Relaxed structures from a DFT study of Al on Nb's site in Nb2O5 (C2/c)

They can include metastable forms and reference structures, such as a clean host or a free molecule. Learned potentials proposed many of the starting structures, and made any amorphous part.

A periodic cell (20 Nb and 50 O atoms), relaxed in r2SCAN:
70
Lattice="6.3972 -7.3394 0.0298 -7.8231 -2.4465 5.3619 -4.9713 -7.3394 -5.4214" pbc="T T T"
Nb -3.543 -11.05 -4.071
O -5.329 -6.887 -4.075
Nb -3.544 -6.157 -4.07
Nb -0.718 -13.502 -4.047
O -1.741 -15.039 -3.398
O -1.74 -10.145 -3.398
O 2.134 -11.96 -2.87
O -4.263 -9.514 -2.9
O -7.105 -10.057 -2.55
O -0.708 -12.504 -2.521
O -0.708 -7.611 -2.521
O -3.231 -11.873 -2.024
O 3.166 -9.426 -1.994
O -3.23 -6.979 -2.024
Nb -4.254 -13.409 -1.375
O -6.04 -12.685 -1.376
Nb -1.428 -10.968 -1.351
Nb -7.825 -8.521 -1.38
Nb -4.253 -8.516 -1.374
O -6.039 -7.792 -1.377
Nb -1.428 -6.075 -1.35
Nb 2.144 -10.963 -1.344
O 0.358 -10.238 -1.346
Nb 2.144 -6.071 -1.344
O 0.358 -5.346 -1.346
O -2.449 -14.316 -0.704
O -8.847 -11.87 -0.733
O -2.449 -9.423 -0.703
O 3.948 -6.978 -0.673
O -2.449 -4.531 -0.703
O -4.972 -14.957 -0.211
O -4.972 -10.065 -0.211
O 1.425 -7.619 -0.181
O -4.972 -5.172 -0.211
O 1.425 -2.725 -0.181
O -7.823 -14.4 0.151
O -1.425 -11.953 0.181
O -7.822 -9.507 0.151
O -1.425 -7.06 0.182
O -1.425 -2.168 0.181
O -10.345 -10.147 0.644
O -3.948 -12.594 0.673
O -3.948 -7.702 0.674
O 2.449 -5.255 0.703
O -3.948 -2.809 0.674
O -6.755 -11.78 1.316
Nb -8.541 -11.054 1.314
Nb -4.969 -11.05 1.32
O -0.358 -9.333 1.347
Nb -2.144 -8.609 1.345
O -6.755 -6.887 1.316
Nb -8.541 -6.162 1.314
Nb -4.97 -6.157 1.321
O -0.357 -4.44 1.346
Nb -2.144 -3.716 1.345
Nb 1.428 -8.604 1.351
O -3.167 -10.146 1.994
O -9.564 -7.699 1.964
O -3.167 -5.252 1.994
O -5.689 -9.514 2.491
O 0.708 -7.068 2.521
O -5.689 -4.621 2.491
O -8.531 -5.165 2.84
O -2.135 -7.611 2.871
O -4.657 -6.98 3.368
O -4.656 -2.087 3.368
Nb -2.853 -10.968 4.041
O -1.068 -10.239 4.046
Nb -2.854 -6.075 4.041
Nb -5.679 -3.623 4.017

A periodic cell (1 Al, 19 Nb and 50 O atoms, charge -2), relaxed in r2SCAN:
70
Lattice="6.3972 -7.3394 0.0298 -7.8231 -2.4465 5.3619 -4.9713 -7.3394 -5.4214" pbc="T T T"
Nb -0.527 -13.557 -4.073
O -5.191 -6.816 -4.06
Nb -3.539 -11.133 -4.029
Al -3.454 -6.128 -3.922
O -1.687 -15.058 -3.419
O -1.762 -10.136 -3.401
O 2.188 -11.985 -2.907
O -4.288 -9.531 -2.884
O -7.09 -10.072 -2.558
O -0.678 -12.53 -2.542
O -0.695 -7.6 -2.509
O -3.231 -6.953 -2.118
O -3.237 -11.901 -2.029
O 3.144 -9.416 -2.009
O -6.047 -12.669 -1.373
Nb -1.504 -11.064 -1.387
Nb 2.095 -10.992 -1.409
O 0.317 -10.294 -1.404
Nb -7.802 -8.514 -1.4
Nb -4.217 -8.493 -1.407
O -6.02 -7.788 -1.384
Nb -1.446 -6.055 -1.382
O 0.354 -5.34 -1.364
Nb 2.144 -6.055 -1.317
Nb -4.352 -13.629 -1.218
O -2.397 -14.303 -0.7
O -8.846 -11.864 -0.733
O -2.452 -9.42 -0.712
O 3.971 -6.972 -0.667
O -2.462 -4.525 -0.717
O -4.975 -10.026 -0.202
O 1.433 -7.619 -0.19
O -4.982 -5.159 -0.201
O -4.933 -15.003 -0.142
O 1.43 -2.713 -0.113
O -7.817 -14.397 0.134
O -7.794 -9.486 0.136
O -1.451 -7.051 0.143
O -1.431 -11.958 0.2
O -1.43 -2.157 0.171
O -10.345 -10.096 0.649
O -3.953 -12.579 0.684
O -3.953 -7.665 0.675
O 2.452 -5.268 0.681
O -3.952 -2.802 0.665
O -6.801 -11.726 1.281
Nb -8.653 -10.994 1.302
Nb -5.03 -11.043 1.305
O -0.351 -9.299 1.332
Nb -2.148 -8.618 1.323
O -6.761 -6.879 1.332
Nb -8.571 -6.194 1.315
Nb -4.99 -6.127 1.347
O -0.384 -4.444 1.307
Nb -2.164 -3.704 1.323
Nb 1.451 -8.574 1.37
O -9.583 -7.72 1.931
O -3.166 -10.14 1.985
O -3.17 -5.245 1.997
O -5.669 -9.505 2.51
O 0.732 -7.086 2.53
O -5.68 -4.623 2.564
O -2.132 -7.593 2.842
O -8.548 -5.192 2.849
O -4.654 -6.979 3.368
O -4.644 -2.095 3.372
Nb -2.883 -10.987 4.009
O -1.102 -10.24 4.003
Nb -2.849 -6.047 4.036
Nb -5.714 -3.583 4.107

A periodic cell (1 Al, 19 Nb and 50 O atoms), relaxed in r2SCAN:
70
Lattice="6.3972 -7.3394 0.0298 -7.8231 -2.4465 5.3619 -4.9713 -7.3394 -5.4214" pbc="T T T"
Nb -0.576 -13.545 -4.075
Nb -3.531 -11.102 -4.061
O -5.235 -6.82 -4.035
Al -3.514 -6.314 -4.025
O -1.706 -15.064 -3.408
O -1.747 -10.126 -3.392
O 2.8 -11.954 -2.985
O -4.284 -9.547 -2.889
O -0.726 -7.483 -2.615
O -0.673 -12.547 -2.529
O -7.107 -10.066 -2.541
O -3.229 -7.002 -2.115
O -3.191 -11.903 -2.004
O 3.144 -9.405 -1.996
Nb -1.542 -11.031 -1.47
O 0.422 -10.41 -1.537
O -6.065 -12.684 -1.366
Nb -7.803 -8.498 -1.408
Nb -4.242 -8.516 -1.402
O -6.03 -7.781 -1.379
O 0.311 -5.356 -1.371
Nb -1.478 -6.114 -1.313
Nb 2.106 -6.044 -1.318
Nb -4.395 -13.647 -1.16
Nb 2.18 -10.897 -1.195
O -8.862 -11.868 -0.745
O -2.419 -9.42 -0.723
O 3.949 -6.974 -0.668
O -2.431 -14.32 -0.635
O -2.433 -4.554 -0.631
O -4.961 -5.232 -0.266
O -4.974 -15.064 -0.168
O -4.969 -10.036 -0.2
O 1.415 -7.624 -0.195
O 1.421 -2.735 -0.153
O -7.83 -14.39 0.15
O -7.787 -9.501 0.116
O -1.367 -11.851 0.233
O -1.416 -7.085 0.2
O -1.448 -2.173 0.197
O -3.954 -12.55 0.633
O -10.351 -10.123 0.614
O -3.977 -2.821 0.605
O -3.945 -7.697 0.678
O 2.45 -5.267 0.682
Nb -8.618 -10.985 1.248
Nb -8.494 -5.96 1.224
O -6.8 -11.747 1.29
Nb -5.045 -11.016 1.329
O -0.345 -9.326 1.345
O -6.808 -6.886 1.32
Nb -4.99 -6.163 1.316
Nb -2.153 -8.654 1.351
Nb 1.401 -8.491 1.414
O -0.358 -4.472 1.363
Nb -2.11 -3.736 1.364
O -3.173 -10.163 2.006
O -3.195 -5.252 1.987
O -9.976 -7.476 2.102
O -5.691 -9.495 2.501
O 0.717 -7.046 2.526
O -5.694 -4.634 2.501
O -2.14 -7.616 2.859
O -8.553 -5.172 2.861
O -4.651 -2.096 3.348
O -4.674 -6.984 3.358
O -1.089 -10.248 4.026
Nb -2.872 -6.077 4.028
Nb -5.695 -3.606 4.04
Nb -2.867 -10.963 4.055

A periodic cell (1 Al, 19 Nb and 50 O atoms, charge -1, atomic moments summing to 0.8 μB), relaxed in r2SCAN:
70
Lattice="6.3972 -7.3394 0.0298 -7.8231 -2.4465 5.3619 -4.9713 -7.3394 -5.4214" pbc="T T T"
Nb -0.541 -13.53 -4.088
O -5.194 -6.773 -4.053
Nb -3.555 -11.128 -4.013
Al -3.52 -5.995 -3.876
O -1.684 -15.043 -3.404
O -1.756 -10.095 -3.407
O 2.154 -11.913 -2.905
O -4.301 -9.5 -2.903
O -0.695 -12.495 -2.56
O -7.099 -10.066 -2.555
O -0.691 -7.589 -2.533
O -3.253 -11.865 -2.067
O -3.244 -6.921 -2.139
O 3.157 -9.388 -2.002
O -6.051 -12.667 -1.388
Nb -1.49 -11.042 -1.391
Nb 2.099 -10.936 -1.39
O 0.308 -10.249 -1.393
Nb -7.821 -8.495 -1.421
Nb -4.209 -8.471 -1.428
O -6.04 -7.8 -1.361
Nb -1.446 -6.032 -1.405
O 0.353 -5.317 -1.39
Nb 2.14 -6.04 -1.343
Nb -4.359 -13.615 -1.223
O -2.4 -14.287 -0.722
O -8.844 -11.847 -0.739
O -2.471 -9.409 -0.733
O 3.971 -6.952 -0.67
O -2.469 -4.507 -0.733
O -4.993 -10.021 -0.223
O 1.436 -7.593 -0.2
O -4.988 -5.145 -0.228
O -4.933 -14.988 -0.131
O 1.457 -2.59 -0.058
O -7.822 -14.373 0.124
O -7.946 -9.491 0.139
O -1.451 -7.039 0.116
O -1.436 -11.948 0.187
O -1.42 -2.134 0.176
O -10.35 -10.029 0.632
O -3.945 -7.669 0.646
O -3.937 -12.564 0.658
O 2.441 -5.228 0.66
O -3.947 -2.778 0.663
O -6.735 -11.759 1.301
Nb -8.514 -11.062 1.324
Nb -4.953 -11.005 1.291
O -0.346 -9.293 1.308
Nb -2.133 -8.589 1.303
O -6.761 -6.883 1.306
Nb -8.558 -6.181 1.309
Nb -4.98 -6.144 1.295
O -0.383 -4.426 1.273
Nb -2.175 -3.684 1.315
Nb 1.441 -8.545 1.359
O -9.608 -7.697 1.92
O -3.156 -10.123 1.97
O -3.185 -5.229 1.974
O -5.673 -9.489 2.487
O 0.733 -7.066 2.52
O -5.71 -4.636 2.496
O -2.129 -7.577 2.823
O -8.548 -5.177 2.838
O -4.656 -6.964 3.344
O -4.662 -2.097 3.354
Nb -2.871 -10.966 4.016
O -1.092 -10.221 3.979
Nb -2.863 -6.036 4.015
Nb -5.721 -3.622 4.018

A periodic cell (1 Al, 47 Nb and 120 O atoms, charge -2), relaxed in r2SCAN:
168
Lattice="-12.7944 0 -0.0595 -3.5454 7.3394 -10.813 -3.5454 -7.3394 -10.813" pbc="T T T"
O -17.435 -0.327 -20.971
O -7.321 0.518 -20.246
O -10.218 -0.382 -19.624
O -12.773 0.267 -19.097
O -15.616 -0.297 -18.746
O -18.158 0.367 -18.368
O -11.757 -2.093 -18.257
Nb -9.958 -1.162 -17.605
Nb -6.368 -1.151 -17.614
O -8.167 -0.457 -17.584
Nb -12.79 1.243 -17.554
Nb -16.36 1.262 -17.643
O -14.579 1.983 -17.601
O -17.381 -2.082 -16.984
O -17.379 2.801 -16.962
O -10.974 0.358 -16.914
O -7.094 -2.721 -16.423
O -13.482 -0.284 -16.373
O -7.105 2.149 -16.416
O -9.956 -2.179 -16.077
O -16.382 0.273 -16.103
O -9.943 2.705 -16.034
O -12.47 -2.836 -15.564
O -6.09 -0.367 -15.546
O -12.477 2.101 -15.524
O -8.869 -4.455 -14.913
Nb -10.65 -3.717 -14.902
Nb -7.091 -3.705 -14.896
O -15.299 -2.004 -14.934
Nb -17.074 -1.266 -14.933
O -8.896 0.453 -14.874
Nb -10.696 1.177 -14.854
Nb -7.115 1.168 -14.877
O -15.29 2.901 -14.895
Nb -17.084 3.616 -14.92
Nb -13.517 3.661 -14.851
Nb -13.498 -1.329 -14.847
O -5.291 -2.812 -14.219
O -11.699 -0.371 -14.231
O -5.303 2.069 -14.209
O -11.676 4.518 -14.213
O -14.189 -4.657 -13.733
O -7.823 -2.189 -13.719
O -14.229 0.254 -13.721
O -7.816 2.724 -13.712
O -14.184 5.172 -13.666
O -17.049 -5.173 -13.397
O -10.635 -2.759 -13.358
O -17.069 -0.288 -13.394
O -17.061 4.591 -13.376
O -10.663 2.158 -13.321
O -13.174 -2.122 -12.863
O -6.773 -4.541 -12.845
O -6.809 0.345 -12.832
O -13.184 2.793 -12.835
O -6.787 5.246 -12.825
Nb -11.345 -6.073 -12.204
Nb -7.777 -6.074 -12.16
O -9.559 -5.348 -12.202
Nb -4.985 -3.618 -12.161
O -15.995 -2.911 -12.21
Nb -11.487 -1.277 -12.178
Nb -7.878 -1.195 -12.182
O -9.642 -0.514 -12.212
Nb -14.216 1.247 -12.197
Nb -5.005 1.242 -12.165
O -16.008 1.964 -12.209
Nb -11.39 3.716 -12.167
Nb -7.813 3.705 -12.173
O -9.596 4.428 -12.174
Nb -4.982 6.138 -12.168
Nb -14.214 6.231 -12.132
Nb -14.307 -3.876 -12.044
O -12.341 -4.534 -11.532
O -6.011 -2.091 -11.51
O -12.414 0.343 -11.518
O -6.012 2.795 -11.514
O -12.401 5.25 -11.527
O -14.88 -5.249 -10.977
O -8.526 -2.743 -11.005
O -14.931 -0.292 -11.033
O -8.532 2.149 -11.022
O -14.933 4.618 -11.033
O -8.508 7.06 -11.013
O -11.335 -7.049 -10.667
O -4.978 -4.618 -10.636
O -11.375 -2.193 -10.615
O -4.986 0.261 -10.631
O -11.377 2.717 -10.639
O -4.971 5.163 -10.626
O -13.887 -2.828 -10.155
O -13.903 2.071 -10.158
O -7.494 -5.267 -10.146
O -7.511 -0.378 -10.144
O -7.505 4.52 -10.133
Nb -5.51 -6.227 -9.473
O -10.3 -4.471 -9.47
Nb -12.094 -3.782 -9.473
Nb -8.496 -3.774 -9.489
O -3.914 -2.009 -9.461
Nb -14.916 -1.297 -9.509
Nb -5.706 -1.298 -9.478
O -10.307 0.443 -9.483
Nb -12.094 1.159 -9.5
Nb -8.521 1.165 -9.485
O -3.919 2.893 -9.468
Nb -14.925 3.616 -9.516
Nb -5.707 3.625 -9.463
O -10.325 5.403 -9.513
Nb -12.176 6.132 -9.51
Nb -8.542 6.078 -9.476
Al -14.824 -6.15 -9.371
O -13.127 -5.307 -8.864
O -6.724 -2.826 -8.816
O -13.114 -0.383 -8.842
O -6.72 2.068 -8.825
O -13.122 4.527 -8.841
O -2.772 -4.663 -8.331
O -9.239 -2.195 -8.309
O -2.841 0.262 -8.296
O -9.24 2.721 -8.335
O -2.861 5.156 -8.297
O -5.699 -0.295 -7.951
O -12.097 2.154 -7.967
O -5.671 -5.186 -7.939
O -12.104 -2.771 -7.944
O -5.687 4.588 -7.922
O -14.614 -2.099 -7.477
O -14.615 2.799 -7.473
O -8.223 -4.558 -7.425
O -8.213 0.349 -7.447
Nb -6.387 -3.693 -6.783
Nb -2.83 -3.691 -6.825
O -4.618 -2.935 -6.786
Nb -12.801 -1.21 -6.804
Nb -9.214 -1.216 -6.786
O -11.018 -0.493 -6.801
Nb -6.407 1.246 -6.781
Nb -2.831 1.249 -6.762
O -4.62 1.971 -6.78
Nb -12.806 3.712 -6.818
Nb -9.231 3.699 -6.795
O -11.016 4.424 -6.8
O -13.826 0.344 -6.156
O -7.428 -2.117 -6.122
O -7.428 2.79 -6.14
O -9.965 -2.72 -5.59
O -3.56 -0.286 -5.6
O -9.947 2.151 -5.646
O -12.802 -2.181 -5.258
O -12.807 2.721 -5.284
O -6.391 0.261 -5.249
O -2.529 -2.816 -4.704
O -8.912 -0.365 -4.731
O -2.525 2.076 -4.724
O -5.335 -1.998 -4.074
Nb -7.133 -1.279 -4.081
Nb -3.553 -1.28 -4.069
O -11.732 0.449 -4.116
Nb -13.519 1.174 -4.111
Nb -9.951 1.2 -4.085
O -1.737 -0.375 -3.396
O -8.117 2.07 -3.44
O -4.235 0.259 -2.878
O -7.09 -0.292 -2.548
O -9.608 0.36 -2.047
O -12.46 -0.448 -1.43
O -2.42 0.355 -0.673

A periodic cell (48 Nb and 120 O atoms), relaxed in r2SCAN:
168
Lattice="-12.7944 0 -0.0595 -3.5454 7.3394 -10.813 -3.5454 -7.3394 -10.813" pbc="T T T"
O -17.434 -0.363 -20.984
O -7.448 0.454 -20.279
O -10.257 -0.36 -19.632
O -12.779 0.275 -19.139
O -15.623 -0.275 -18.781
O -11.747 -2.086 -18.258
O -18.145 0.361 -18.288
Nb -9.945 -1.181 -17.585
Nb -6.373 -1.18 -17.58
O -8.159 -0.454 -17.582
Nb -16.342 1.266 -17.614
Nb -12.77 1.267 -17.609
O -14.556 1.992 -17.611
O -17.365 -2.084 -16.966
O -17.365 2.809 -16.966
O -10.968 0.363 -16.936
O -7.093 -2.725 -16.415
O -13.49 -0.279 -16.445
O -7.093 2.168 -16.416
O -9.941 -2.168 -16.053
O -16.338 0.279 -16.083
O -9.94 2.725 -16.053
O -12.463 -2.809 -15.562
O -12.463 2.084 -15.562
O -6.066 -0.363 -15.533
O -8.874 -4.439 -14.887
Nb -10.66 -3.714 -14.89
Nb -7.088 -3.712 -14.884
O -15.271 -1.992 -14.917
Nb -17.057 -1.268 -14.92
Nb -13.485 -1.266 -14.914
O -8.874 0.454 -14.887
Nb -10.66 1.18 -14.889
Nb -7.089 1.181 -14.884
O -15.271 2.901 -14.917
Nb -17.057 3.626 -14.919
Nb -13.485 3.627 -14.914
O -5.286 -2.807 -14.21
O -11.683 -0.36 -14.24
O -5.286 2.086 -14.211
O -11.683 4.532 -14.24
O -14.205 -4.618 -13.747
O -7.808 -2.172 -13.718
O -14.205 0.275 -13.748
O -7.808 2.721 -13.718
O -14.205 5.168 -13.748
O -17.049 -5.168 -13.389
O -10.652 -2.721 -13.359
O -17.049 -0.275 -13.389
O -10.652 2.172 -13.359
O -17.049 4.618 -13.389
O -13.174 -2.086 -12.867
O -13.174 2.807 -12.866
O -6.777 -4.532 -12.837
O -6.777 0.36 -12.837
O -6.777 5.253 -12.837
Nb -11.371 -6.074 -12.193
Nb -7.8 -6.072 -12.188
O -9.585 -5.347 -12.19
Nb -14.197 -3.626 -12.217
Nb -4.974 -3.627 -12.163
O -15.983 -2.901 -12.219
Nb -11.372 -1.18 -12.193
Nb -7.8 -1.179 -12.187
O -9.586 -0.454 -12.19
Nb -14.197 1.267 -12.217
Nb -4.974 1.266 -12.164
O -15.982 1.992 -12.22
Nb -11.372 3.712 -12.193
Nb -7.8 3.713 -12.187
O -9.585 4.439 -12.19
Nb -14.197 6.16 -12.217
Nb -4.974 6.159 -12.163
O -12.394 -4.531 -11.545
O -5.997 -2.084 -11.515
O -12.394 0.363 -11.545
O -5.997 2.809 -11.515
O -12.394 5.256 -11.545
O -14.916 -5.172 -11.053
O -14.916 -0.279 -11.053
O -14.916 4.614 -11.054
O -8.519 -2.725 -11.024
O -8.519 2.168 -11.024
O -8.519 7.061 -11.024
O -11.366 -7.061 -10.662
O -11.366 -2.168 -10.662
O -11.366 2.726 -10.661
O -4.969 -4.614 -10.632
O -4.969 0.279 -10.632
O -4.969 5.172 -10.632
O -13.888 -2.809 -10.171
O -13.888 2.084 -10.171
O -7.491 -5.256 -10.141
O -7.491 -0.363 -10.141
O -7.491 4.531 -10.141
Nb -14.911 -6.159 -9.522
Nb -5.688 -6.16 -9.468
O -10.3 -4.439 -9.496
Nb -12.086 -3.713 -9.498
Nb -8.514 -3.712 -9.493
O -3.903 -1.992 -9.466
Nb -14.911 -1.266 -9.522
Nb -5.689 -1.267 -9.468
O -10.3 0.454 -9.496
Nb -12.085 1.179 -9.498
Nb -8.514 1.18 -9.492
O -3.902 2.901 -9.466
Nb -14.911 3.627 -9.523
Nb -5.689 3.626 -9.468
O -10.3 5.347 -9.496
Nb -12.086 6.072 -9.498
Nb -8.514 6.074 -9.492
O -13.108 -5.253 -8.849
O -6.711 -2.807 -8.819
O -13.109 -0.36 -8.849
O -6.711 2.086 -8.819
O -13.108 4.532 -8.849
O -2.836 -4.618 -8.296
O -9.233 -2.172 -8.327
O -2.836 0.275 -8.296
O -9.233 2.721 -8.326
O -2.836 5.168 -8.297
O -12.077 -2.721 -7.968
O -12.077 2.172 -7.968
O -5.68 -5.168 -7.938
O -5.68 -0.275 -7.938
O -5.68 4.618 -7.938
O -14.599 -2.086 -7.475
O -14.599 2.807 -7.475
O -8.202 -4.532 -7.445
O -8.202 0.361 -7.445
Nb -6.4 -3.627 -6.772
Nb -2.828 -3.626 -6.766
O -4.614 -2.901 -6.769
Nb -12.797 -1.181 -6.801
Nb -9.225 -1.18 -6.796
O -11.011 -0.455 -6.798
Nb -6.4 1.266 -6.772
Nb -2.828 1.268 -6.766
O -4.614 1.992 -6.768
Nb -12.797 3.712 -6.802
Nb -9.225 3.714 -6.796
O -11.011 4.439 -6.798
O -13.819 0.363 -6.153
O -7.422 -2.084 -6.123
O -7.422 2.809 -6.123
O -9.945 -2.725 -5.632
O -3.547 -0.279 -5.602
O -9.945 2.168 -5.632
O -12.792 -2.168 -5.27
O -12.792 2.725 -5.27
O -6.395 0.279 -5.24
O -2.52 -2.809 -4.72
O -8.918 -0.363 -4.75
O -2.52 2.084 -4.719
O -5.329 -1.992 -4.074
Nb -7.115 -1.267 -4.077
Nb -3.543 -1.266 -4.071
O -11.726 0.454 -4.104
Nb -13.512 1.18 -4.106
Nb -9.94 1.181 -4.101
O -1.74 -0.361 -3.398
O -8.138 2.086 -3.427
O -4.263 0.275 -2.905
O -7.106 -0.275 -2.547
O -9.628 0.36 -2.054
O -12.437 -0.454 -1.406
O -2.451 0.363 -0.702

A periodic cell (1 Al, 47 Nb and 120 O atoms), relaxed in r2SCAN:
168
Lattice="-12.7944 0 -0.0595 -3.5454 7.3394 -10.813 -3.5454 -7.3394 -10.813" pbc="T T T"
O -17.436 -0.333 -21.009
O -7.356 0.54 -20.224
O -10.239 -0.379 -19.645
O -12.778 0.28 -19.121
O -15.645 -0.161 -18.864
O -18.155 0.339 -18.381
O -11.759 -2.083 -18.272
Nb -9.962 -1.164 -17.61
Nb -6.38 -1.172 -17.622
O -8.171 -0.463 -17.593
Nb -16.373 1.214 -17.587
Nb -12.813 1.237 -17.573
O -14.602 1.978 -17.622
O -17.374 -2.074 -16.986
O -10.975 0.37 -16.932
O -17.326 2.796 -16.904
O -7.061 2.111 -16.511
O -7.091 -2.724 -16.428
O -13.487 -0.273 -16.39
O -9.956 -2.168 -16.076
O -16.332 0.259 -16.059
O -9.919 2.737 -16.06
O -12.47 -2.818 -15.573
O -6.068 -0.363 -15.553
O -12.45 2.112 -15.555
O -8.879 -4.456 -14.919
Nb -10.657 -3.702 -14.908
Nb -7.109 -3.711 -14.9
O -15.305 -2.019 -14.94
Nb -17.093 -1.296 -14.917
Nb -13.524 -1.33 -14.864
O -8.877 0.475 -14.915
Nb -10.67 1.197 -14.896
Nb -7.091 1.186 -14.923
O -15.237 2.888 -14.877
Nb -16.996 3.602 -14.917
Nb -13.459 3.681 -14.887
O -5.3 -2.827 -14.216
O -11.682 -0.357 -14.241
O -5.292 2.092 -14.238
O -11.661 4.538 -14.243
O -7.802 2.741 -13.772
O -14.182 -4.647 -13.739
O -7.82 -2.185 -13.728
O -14.215 0.27 -13.742
O -14.18 5.186 -13.716
O -17.054 -5.172 -13.393
O -10.633 -2.753 -13.354
O -17.075 -0.294 -13.395
O -10.65 2.175 -13.36
O -17.058 4.617 -13.401
O -13.159 -2.099 -12.887
O -6.808 0.359 -12.865
O -13.163 2.818 -12.86
O -6.781 5.252 -12.871
O -6.784 -4.541 -12.848
Nb -11.493 -1.187 -12.291
O -9.639 -0.486 -12.253
O -16.017 1.994 -12.251
Nb -11.36 -6.057 -12.218
Nb -7.798 -6.058 -12.161
O -9.571 -5.328 -12.207
Nb -4.995 -3.614 -12.157
O -16.005 -2.912 -12.217
Nb -7.87 -1.175 -12.203
Nb -5.009 1.25 -12.185
Nb -14.225 1.295 -12.237
Nb -11.368 3.727 -12.19
Nb -7.8 3.703 -12.215
O -9.579 4.442 -12.209
Nb -14.211 6.221 -12.18
Nb -4.979 6.152 -12.188
Nb -14.331 -3.892 -12.043
O -12.412 0.372 -11.557
O -12.364 -4.527 -11.484
O -6.019 -2.082 -11.527
O -6.013 2.807 -11.541
O -12.39 5.267 -11.545
O -14.947 -0.241 -11.065
O -8.528 2.156 -11.065
O -14.923 4.622 -11.066
O -14.905 -5.289 -11.013
O -8.544 -2.73 -11.017
O -8.518 7.064 -11.035
O -11.334 -7.048 -10.7
O -11.359 2.735 -10.664
O -4.988 -4.606 -10.627
O -11.332 -2.071 -10.615
O -4.991 0.278 -10.646
O -4.973 5.178 -10.646
O -7.513 -5.26 -10.163
O -13.897 -2.762 -10.217
O -7.514 -0.367 -10.168
O -13.894 2.091 -10.188
O -7.504 4.529 -10.163
Nb -12.03 -3.519 -9.594
Nb -12.148 6.109 -9.55
Al -14.878 -6.317 -9.472
Nb -5.561 -6.218 -9.492
O -10.353 -4.444 -9.483
Nb -8.518 -3.753 -9.505
O -3.91 -1.988 -9.491
Nb -5.711 -1.28 -9.498
Nb -14.938 -1.228 -9.542
O -10.304 0.466 -9.504
Nb -12.092 1.185 -9.516
Nb -8.521 1.19 -9.515
O -3.913 2.904 -9.495
Nb -14.926 3.631 -9.542
Nb -5.702 3.638 -9.485
O -10.325 5.399 -9.511
Nb -8.527 6.077 -9.497
O -13.11 -0.358 -8.856
O -6.733 -2.822 -8.85
O -6.716 2.079 -8.85
O -13.118 4.553 -8.85
O -13.516 -5.035 -8.72
O -14.929 -4.628 -8.469
O -9.235 2.737 -8.358
O -9.242 -2.183 -8.327
O -2.84 0.291 -8.31
O -2.867 5.162 -8.324
O -5.68 -5.195 -7.958
O -12.106 -2.713 -7.957
O -5.696 -0.291 -7.964
O -12.09 2.174 -7.983
O -5.692 4.598 -7.943
O -14.611 -2.059 -7.478
O -8.203 0.364 -7.472
O -14.609 2.818 -7.491
O -8.209 -4.546 -7.433
O -4.529 -3.038 -6.933
Nb -6.417 -3.692 -6.82
Nb -12.776 -1.155 -6.798
Nb -9.197 -1.189 -6.809
O -10.997 -0.458 -6.805
Nb -6.406 1.27 -6.805
Nb -2.828 1.287 -6.775
O -4.616 1.991 -6.797
Nb -12.798 3.725 -6.823
Nb -9.23 3.709 -6.813
O -11.016 4.45 -6.813
Nb -2.747 -3.561 -6.646
O -7.397 -2.102 -6.163
O -13.824 0.367 -6.171
O -7.429 2.804 -6.155
O -9.948 2.166 -5.661
O -9.941 -2.711 -5.627
O -3.554 -0.277 -5.619
O -12.803 -2.169 -5.271
O -6.382 0.282 -5.272
O -12.803 2.733 -5.289
O -2.534 -2.825 -4.808
O -8.897 -0.355 -4.754
O -2.528 2.079 -4.736
O -5.319 -1.988 -4.133
Nb -7.122 -1.239 -4.102
Nb -3.576 -1.203 -4.054
O -11.729 0.458 -4.129
Nb -13.512 1.196 -4.116
Nb -9.952 1.215 -4.101
O -1.738 -0.366 -3.42
O -8.12 2.084 -3.446
O -4.264 0.285 -2.914
O -7.068 -0.272 -2.565
O -9.598 0.365 -2.067
O -12.455 -0.439 -1.439
O -2.438 0.365 -0.702

A periodic cell (1 Al, 19 Nb and 50 O atoms), relaxed in r2SCAN:
70
Lattice="6.3972 -7.3394 0.0298 -7.8231 -2.4465 5.3619 -4.9713 -7.3394 -5.4214" pbc="T T T"
Nb -3.526 -11.048 -4.062
Nb -0.607 -13.544 -4.046
O -5.288 -6.79 -3.941
Al -3.62 -6.007 -3.723
O -1.71 -15.058 -3.379
O -1.743 -10.117 -3.383
O 2.098 -11.886 -2.877
O -4.295 -9.542 -2.862
O -0.747 -7.601 -2.601
O -0.744 -12.483 -2.518
O -7.061 -10.109 -2.534
O -3.272 -6.958 -2.124
O -3.282 -11.928 -2.024
O 3.186 -9.409 -1.961
Nb -7.812 -8.58 -1.39
Nb -4.224 -8.505 -1.384
Nb -1.431 -6.064 -1.413
O 0.35 -5.348 -1.382
Nb -4.199 -13.509 -1.333
O -6.014 -12.838 -1.265
Nb -1.426 -11.02 -1.345
Nb 2.123 -10.948 -1.337
O 0.331 -10.226 -1.299
O -6.05 -7.847 -1.32
Nb 2.144 -6.07 -1.339
O -2.436 -14.376 -0.686
O -8.868 -11.822 -0.658
O -2.481 -9.441 -0.705
O -2.456 -4.544 -0.703
O 3.962 -6.961 -0.649
O -4.991 -10.099 -0.212
O 1.442 -7.603 -0.191
O -4.979 -5.162 -0.204
O -4.918 -15.306 -0.147
O 1.457 -2.511 -0.06
O -1.451 -7.086 0.119
O -7.859 -14.381 0.155
O -1.471 -11.986 0.194
O -7.876 -9.587 0.16
O -10.681 -9.314 0.193
O -1.381 -2.151 0.215
O -3.959 -12.655 0.684
O -3.954 -7.694 0.67
O 2.416 -5.209 0.67
O -3.91 -2.802 0.66
Nb -8.347 -11.167 1.323
Nb -4.858 -11.031 1.323
O -0.335 -9.313 1.328
Nb -2.11 -8.581 1.323
Nb 1.465 -8.604 1.341
O -6.758 -6.903 1.327
Nb -4.986 -6.161 1.323
O -0.342 -4.443 1.304
Nb -2.128 -3.733 1.333
O -6.656 -11.875 1.446
Nb -8.566 -6.217 1.358
O -3.155 -10.152 1.966
O -9.648 -7.676 2.009
O -3.171 -5.244 2.015
O -5.676 -9.521 2.495
O 0.712 -7.106 2.531
O -5.713 -4.619 2.497
O -2.156 -7.596 2.855
O -8.542 -5.192 2.864
O -4.598 -2.13 3.268
O -4.665 -6.963 3.369
O -1.125 -10.224 3.885
Nb -2.882 -6.064 4.048
Nb -5.742 -3.559 3.982
Nb -2.874 -10.986 4.061
